Trigonal GaInPbCl6 from first principles

This crystal was built from ScInPbBr6 (P312) by replacing Br by Cl, then replacing Sc by Ga.

The geometry is from r2SCAN (our DFT code, 500 eV cutoff) under symmetry constraints. Values from the hybrid HSE06 (our DFT code) and PBEsol (our DFT code) follow a separate relaxation.

Computing times, on virtual CPUs of a shared AMD EPYC server
Method | k-points | One run
r2SCAN (our DFT code) | 5×5×4 | 66 s on 1 CPU
PBEsol (our DFT code) | 5×5×4 | 42 s on 1 CPU
r2SCAN+rVV10 (our DFT code) | 5×5×4 | 42 s on 1 CPU
TM (VASP) | 5×5×4 | not given
r2SCANh (our DFT code) | 3×3×3 | 74 s on 2 CPUs
HSE06 (our DFT code) | 3×3×3 | 1.7 min on 1 CPU
One run is the wall time to compute the 9-atom cell from scratch, at fixed geometry with those k-points, plus any analysis of its bands, orbitals and charges, which differs between methods. Semilocal runs correct the energies, forces and stresses of r2SCANh (our DFT code) and HSE06 (our DFT code) for a coarse k-mesh, and a single run's time leaves them out.

Spin-orbit coupling is left out of the properties listed below, though the crystal holds Pb. The HSE06 k-mesh is coarse, which can put its gap about 0.05 eV off.

Band gap (eV): r2SCAN gives 2.68, HSE06 gives 3.63, PBEsol gives 2.16
Formation energy (eV/atom): r2SCAN gives −1.221, HSE06 gives −1.120, PBEsol gives −1.065
Volume per atom (Å³): r2SCAN gives 30.83, HSE06 gives 31.98, PBEsol gives 29.84
Bulk modulus (GPa): HSE06 gives 15, PBEsol gives 18
Harmonic-mean electron mass (m_e): r2SCAN gives 0.847, HSE06 gives 0.859, PBEsol gives 0.798
Harmonic-mean hole mass (m_e): r2SCAN gives 0.76, HSE06 gives 0.74, PBEsol gives 0.69

In r2SCAN the gap is nearly direct; the valence edge is mainly In s and Cl p; the conduction edge is mainly Ga s, Cl p and In p.

At 0 K, r2SCAN finds it unstable, with imaginary vibration at the zone centre (down to 39i cm⁻¹).

The crystal is trigonal (P312). Its primitive cell in extended XYZ format, in Å:
9
Lattice="6.9886 0 0 -3.4943 6.0523 0 0 0 6.5592" pbc="T T T"
Ga 0 4.035 0
Cl -0.94 2.347 1.406
Cl 1.932 4.065 1.406
Cl -0.992 5.693 1.406
Cl 0.992 5.693 5.153
Cl 0.94 2.347 5.153
Cl -1.932 4.065 5.153
In 3.494 2.017 3.28
Pb 0 0 0

In has 6 Cl at 3.18 Å; Ga has 6 Cl at 2.39 Å; Pb has 6 Cl at 2.89 Å.